Monoclinic Ta4WMo3 from first principles

Ta4WMo3 was built from Ta4WMo3 (Pmmm) by rearranging the Mo and W atoms into a pattern of space group C2/m.

Structure relaxed by r2SCAN in the program VASP. Relaxed separately: PBEsol (Quantum ESPRESSO) and the machine-learned potential MACE-MPA-0.

Computing times, on virtual CPUs of a shared AMD EPYC server
Method | k-points | One run
r2SCAN (VASP) | 7×7×7 | not given
r2SCAN (GPAW) | 7×7×7 | 71 min on 8 CPUs
PBEsol (Quantum ESPRESSO) | 7×7×7 | not given
r2SCAN-L (VASP) | 7×7×7 | not given
MACE-MPA-0 | n/a | under 1 s on 1 CPU
One run is the wall time to compute the 16-atom cell from scratch, at fixed geometry with those k-points, plus any analysis of its bands, orbitals and charges, which differs between methods.

The density of states is a broadened average over interpolated bands, and can be 20% or more from the value at the Fermi level itself. The k-mesh alone can make changes of about 3% in the density of states, so its trend here is hardly resolved.

The crystal is monoclinic (C2/m). Its primitive cell in extended XYZ format, in Å:
16
Lattice="-3.2223 4.5594 -0.0071 -3.2223 -4.5594 0.0071 3.2223 0.0152 9.1019" pbc="T T T"
Mo -1.611 -2.267 4.554
Mo -1.611 2.282 4.552
Mo -4.833 -0.001 2.276
Mo -1.611 0.009 2.271
Mo 1.611 0.017 6.828
Mo -1.611 2.29 9.097
W -1.611 0.005 6.829
W -1.611 -2.258 9.103
Ta -0.004 0 0.005
Ta -3.218 0 0.005
Ta 0.004 0.008 4.546
Ta -3.226 0.008 4.546
Ta -3.219 -2.276 2.284
Ta -3.226 2.284 2.277
Ta -0.004 2.291 6.818
Ta 0.004 -2.269 6.825

Property | Method and value
Formation energy (eV/atom) | r2SCAN gives −0.167, PBEsol gives −0.168, MACE-MPA-0 gives −0.168
Volume per atom (Å³) | r2SCAN gives 16.72, PBEsol gives 16.32, MACE-MPA-0 gives 16.94
Bulk modulus (GPa) | MACE-MPA-0 gives 277
Density of states within 0.4 eV of E_F (states/eV per atom) | r2SCAN gives 0.77, PBEsol gives 0.74

It has no band gap in r2SCAN, and the states at the Fermi level are mainly Mo d and Ta d.

At 0 K, MACE-MPA-0 finds no imaginary vibration in a supercell of 64 atoms.